Monoclinic In5GaSe5S from first principles

The starting structure is that of InSe (R3m), with 1/6 of the Se replaced by S and 1/6 of the In replaced by Ga in one ordered arrangement.

How was it computed?
GPAW relaxed the cell in PBE+D3(BJ), with GPAW's PBE PAW data sets, plane waves to 550 eV, Gaussian smearing of 0.02 eV, D3(BJ) dispersion. A copy was also relaxed with the machine-learned potential PET-OMat-S+D3(BJ).

Computing times, on virtual CPUs of a shared server
Method | k-points | One run
PBE+D3(BJ) (GPAW) | 6×6×6 | 7.7 min on 8 CPUs
PET-OMat-S+D3(BJ) | n/a | under 1 s on 1 CPU
One run is the wall time to compute the 12-atom cell from scratch, at fixed geometry with those k-points, plus any analysis of its bands, orbitals and charges, which differs between methods.

The formation energy's elemental references include the S8 molecule.

Where are the atoms?
data_In5GaSe5S
_symmetry_space_group_name_H-M 'Cm'
_symmetry_Int_Tables_number 8
_cell_length_a 16.624
_cell_length_b 3.953
_cell_length_c 12.25
_cell_angle_alpha 90
_cell_angle_beta 123.84
_cell_angle_gamma 90
loop_
_atom_site_label
_atom_site_fract_x
_atom_site_fract_y
_atom_site_fract_z
S1 0.8371 0 0.5435
Ga1 0.1842 0 0.7055
Se1 0.1846 0 0.2036
Se2 0.8924 0 0.2801
Se3 0.5715 0 0.6196
Se4 0.5093 0 0.8637
Se5 0.224 0 0.9333
In1 0.8515 0 0.0374
In2 0.0014 0 0.0003
In3 0.5196 0 0.3717
In4 0.6693 0 0.334
In5 0.3245 0 0.665

What does the calculation predict?
Band gap (eV): PBE+D3(BJ) gives 0.47
Formation energy (eV/atom): PBE+D3(BJ) gives −0.512, PET-OMat-S+D3(BJ) gives −0.511
Volume per atom (Å³): PBE+D3(BJ) gives 27.86, PET-OMat-S+D3(BJ) gives 28.07
Bulk modulus (GPa): PET-OMat-S+D3(BJ) gives 28

In PBE+D3(BJ) the gap is direct; the valence edge is mainly Se p.

What is known of its stability?
At 0 K, PET-OMat-S+D3(BJ) finds no imaginary vibration in a supercell of 24 atoms.